Relaxed structures: VC

In VC, every V atom was replaced by Ti, Nb or Ta. Each began in the structure of VC, and the atoms and the lattice relaxed within its symmetry.

TaC (Fm-3m), relaxed in LDA (VASP):
{"group": "Fm-3m", "cell": {"a": 4.425}, "sites": [["C", "4b", 0, 0, 0.5], ["Ta", "4a", 0, 0, 0]]}

TiC (Fm-3m), held on the lattice of VC, relaxed in LDA (VASP):
{"group": "Fm-3m", "cell": {"a": 4.093}, "sites": [["C", "4b", 0, 0, 0.5], ["Ti", "4a", 0, 0, 0]]}
